Relaxed structures: Sr8AuP5

One point defect at a time was put into Sr8AuP5: P vacancy (site 1 of 2); Sr vacancy (site 1 of 2); Sr vacancy (site 2 of 2). The perfect cell has 28 atoms. Its lattice was held, and the atoms relaxed.

Sr8AuP5 (I-4), relaxed in r2SCAN+D3(BJ):
{"group": "I-4", "cell": {"a": 9.279, "c": 9.188}, "sites": [["Au", "2a", 0, 0, 0], ["P", "2d", 0, 0.5, 0.75], ["P", "8g", 0.1336, 0.2527, 0.3708], ["Sr", "8g", 0.0689, 0.1897, 0.6837], ["Sr", "8g", 0.0748, 0.3328, 0.057]]}

A neutral P vacancy (site 1 of 2) in Sr8AuP5 (I-4), 28-atom cell, spin-polarized, relaxed in r2SCAN:
{"group": "P-4", "cell": {"a": 9.347, "c": 9.247}, "sites": [["Au", "2g", 0, 0.5, 0.2536], ["P", "1d", 0.5, 0.5, 0.5], ["P", "4h", 0.1356, 0.7592, 0.6327], ["P", "4h", 0.2498, 0.3593, 0.8785], ["Sr", "4h", 0.0696, 0.6841, 0.9387], ["Sr", "4h", 0.079, 0.8236, 0.3215], ["Sr", "4h", 0.1904, 0.4389, 0.5683], ["Sr", "4h", 0.325, 0.4285, 0.1918]]}

A neutral P vacancy (site 1 of 2) in Sr8AuP5 (I-4), 28-atom cell, spin-polarized, relaxed in PBEsol:
{"group": "P-4", "cell": {"a": 9.224, "c": 9.129}, "sites": [["Au", "2g", 0, 0.5, 0.2525], ["P", "1d", 0.5, 0.5, 0.5], ["P", "4h", 0.1341, 0.7581, 0.6312], ["P", "4h", 0.2489, 0.3623, 0.879], ["Sr", "4h", 0.0708, 0.6836, 0.9391], ["Sr", "4h", 0.0789, 0.8245, 0.3195], ["Sr", "4h", 0.1892, 0.4374, 0.5671], ["Sr", "4h", 0.3261, 0.4284, 0.193]]}

A neutral P vacancy (site 1 of 2) in Sr8AuP5 (I-4), 28-atom cell, spin-polarized, relaxed in r2SCAN+D3(BJ):
{"group": "P-4", "cell": {"a": 9.279, "c": 9.188}, "sites": [["Au", "2g", 0, 0.5, 0.2534], ["P", "1d", 0.5, 0.5, 0.5], ["P", "4h", 0.1346, 0.7586, 0.632], ["P", "4h", 0.2496, 0.3605, 0.8788], ["Sr", "4h", 0.0704, 0.6838, 0.9394], ["Sr", "4h", 0.0791, 0.8246, 0.3198], ["Sr", "4h", 0.189, 0.4373, 0.5674], ["Sr", "4h", 0.3263, 0.4278, 0.193]]}

A neutral Sr vacancy (site 1 of 2) in Sr8AuP5 (I-4), 28-atom cell, spin-polarized, relaxed in r2SCAN:
27
Lattice="0 0 9.2469 0 -9.3468 0 9.3468 0 0" pbc="T T T"
Sr 0.661 -6.241 0.538
Sr 8.613 -3.078 0.507
P 6.981 -5.752 1.088
P 2.272 -3.301 1.19
Sr 4.026 -6.398 1.696
Sr 5.291 -2.92 1.707
P 4.622 -9.332 2.384
Sr 1.452 -0.54 2.942
P 1.421 -6.89 3.441
P 7.956 -2.515 3.456
Sr 7.773 -5.93 3.937
Sr 1.518 -3.941 4.097
Au 4.72 -4.654 4.603
Sr 5.407 -1.498 5.115
Sr 4.002 -7.752 5.174
P 2.325 -1.217 5.786
P 6.988 -8.219 5.96
Sr 0.691 -7.588 6.325
Sr 8.667 -1.804 6.32
P 0.013 -4.699 6.927
Sr 6.447 -5.294 7.446
Sr 2.879 -3.993 7.55
P 3.423 -6.986 8.068
P 5.934 -2.269 8.072
Sr 3.224 -0.648 8.656
Sr 6.451 -8.657 9.079
Au 0.178 -0.028 9.096

A neutral Sr vacancy (site 1 of 2) in Sr8AuP5 (I-4), 28-atom cell, spin-polarized, relaxed in PBEsol (doubtful):
27
Lattice="0 0 9.1286 0 -9.2241 0 9.2241 0 0" pbc="T T T"
Sr 6.497 -8.57 0.02
Sr 0.609 -6.198 0.506
Sr 8.512 -3.052 0.551
P 6.837 -5.664 1.045
P 2.255 -3.299 1.161
Sr 3.915 -6.291 1.647
Sr 5.217 -2.871 1.698
P 4.506 -9.184 2.308
Sr 1.495 -0.542 2.86
P 1.345 -6.805 3.391
P 7.864 -2.619 3.471
Sr 7.618 -5.841 3.864
Sr 1.477 -3.902 4.041
Au 4.654 -4.547 4.524
Sr 5.389 -1.422 4.978
Sr 3.937 -7.62 5.068
P 2.312 -1.184 5.714
P 6.86 -8.097 6.062
Sr 0.659 -7.526 6.232
Sr 8.563 -1.786 6.25
P 0.011 -4.658 6.866
Sr 6.321 -5.258 7.318
Sr 2.845 -3.877 7.425
P 3.284 -6.825 7.908
P 5.911 -2.229 7.963
Sr 3.276 -0.582 8.541
Au 0.272 -0.093 8.938

A neutral Sr vacancy (site 1 of 2) in Sr8AuP5 (I-4), 28-atom cell, spin-polarized, relaxed in r2SCAN+D3(BJ):
27
Lattice="0 0 9.1882 0 -9.2785 0 9.2785 0 0" pbc="T T T"
Sr 0.661 -6.193 0.529
Sr 8.55 -3.06 0.491
P 6.931 -5.711 1.087
P 2.259 -3.286 1.183
Sr 3.991 -6.336 1.69
Sr 5.261 -2.905 1.703
P 4.583 -9.263 2.369
Sr 1.406 -0.544 2.918
P 1.407 -6.842 3.418
P 7.909 -2.478 3.424
Sr 7.721 -5.868 3.925
Sr 1.505 -3.905 4.078
Au 4.682 -4.619 4.574
Sr 3.971 -7.704 5.129
Sr 5.368 -1.489 5.073
P 2.307 -1.204 5.751
P 6.941 -8.171 5.921
Sr 0.695 -7.544 6.288
Sr 8.595 -1.782 6.282
P 0.011 -4.668 6.878
Sr 6.387 -5.272 7.397
Sr 2.87 -3.954 7.493
P 3.416 -6.931 8.011
P 5.886 -2.26 8.017
Sr 3.206 -0.644 8.614
Sr 6.405 -8.591 9.041
Au 0.176 -0.029 9.04

A neutral Sr vacancy (site 2 of 2) in Sr8AuP5 (I-4), 28-atom cell, relaxed in r2SCAN:
27
Lattice="0 0 9.2469 0 -9.3468 0 9.3468 0 0" pbc="T T T"
Sr 8.6 -3.076 0.531
Sr 0.532 -6.288 0.551
P 6.884 -5.873 1.355
P 2.193 -3.583 1.397
Sr 3.885 -6.446 1.701
Sr 5.204 -2.949 1.686
P 4.551 -0.026 2.471
Sr 1.69 -0.699 2.727
Sr 7.389 -8.641 2.953
P 1.054 -7.049 3.433
P 8.04 -2.304 3.427
Sr 7.599 -5.277 4.181
Sr 1.446 -4.071 4.227
Au 4.53 -4.665 4.684
Sr 3.823 -7.733 5.128
Sr 5.276 -1.605 5.117
P 2.29 -1.079 5.945
P 6.776 -8.239 5.973
Sr 0.488 -7.587 6.317
Sr 8.522 -1.75 6.343
P 9.22 -4.674 7.002
Sr 6.3 -5.632 7.696
Sr 2.812 -3.707 7.742
P 3.158 -6.779 7.986
P 5.942 -2.608 7.979
Au 1.528 -0.647 8.272
Sr 4.88 -9.221 8.54

A neutral Sr vacancy (site 2 of 2) in Sr8AuP5 (I-4), 28-atom cell, relaxed in PBEsol:
27
Lattice="0 0 9.1286 0 -9.2241 0 9.2241 0 0" pbc="T T T"
Sr 0.493 -6.255 0.538
Sr 8.543 -3 0.527
P 6.783 -5.748 1.346
P 2.205 -3.578 1.385
Sr 3.822 -6.355 1.668
Sr 5.175 -2.932 1.664
P 4.498 -0.031 2.397
Sr 1.664 -0.701 2.678
Sr 7.305 -8.524 2.871
P 1.027 -6.959 3.398
P 7.973 -2.266 3.393
Sr 7.5 -5.201 4.147
Sr 1.452 -4.02 4.187
Au 4.478 -4.612 4.688
Sr 3.76 -7.637 5.023
Sr 5.217 -1.589 5.018
P 6.669 -8.142 5.876
P 2.295 -1.044 5.929
Sr 0.473 -7.5 6.24
Sr 8.439 -1.693 6.271
P 9.096 -4.609 6.941
Sr 6.191 -5.59 7.598
Sr 2.79 -3.635 7.643
P 5.915 -2.593 7.847
P 3.072 -6.678 7.852
Au 1.437 -0.551 8.263
Sr 4.706 -9.157 8.368

A neutral Sr vacancy (site 2 of 2) in Sr8AuP5 (I-4), 28-atom cell, relaxed in r2SCAN+D3(BJ):
27
Lattice="0 0 9.1882 0 -9.2785 0 9.2785 0 0" pbc="T T T"
Sr 0.508 -6.298 0.538
Sr 8.59 -3.032 0.534
P 6.831 -5.803 1.348
P 2.225 -3.604 1.407
Sr 3.85 -6.388 1.673
Sr 5.213 -2.944 1.679
P 4.52 -0.031 2.396
Sr 1.667 -0.711 2.691
Sr 7.35 -8.582 2.873
P 1.039 -7.004 3.423
P 8.014 -2.287 3.419
Sr 7.56 -5.255 4.167
Sr 1.459 -4.037 4.223
Au 4.515 -4.633 4.698
Sr 3.782 -7.681 5.045
Sr 5.251 -1.589 5.053
P 6.715 -8.18 5.906
P 2.304 -1.048 5.972
Sr 0.488 -7.556 6.289
Sr 8.48 -1.699 6.317
P 9.159 -4.639 6.984
Sr 6.231 -5.619 7.644
Sr 2.813 -3.637 7.705
P 3.114 -6.685 7.889
P 5.943 -2.595 7.909
Sr 4.713 -9.201 8.417
Au 1.366 -0.573 8.366
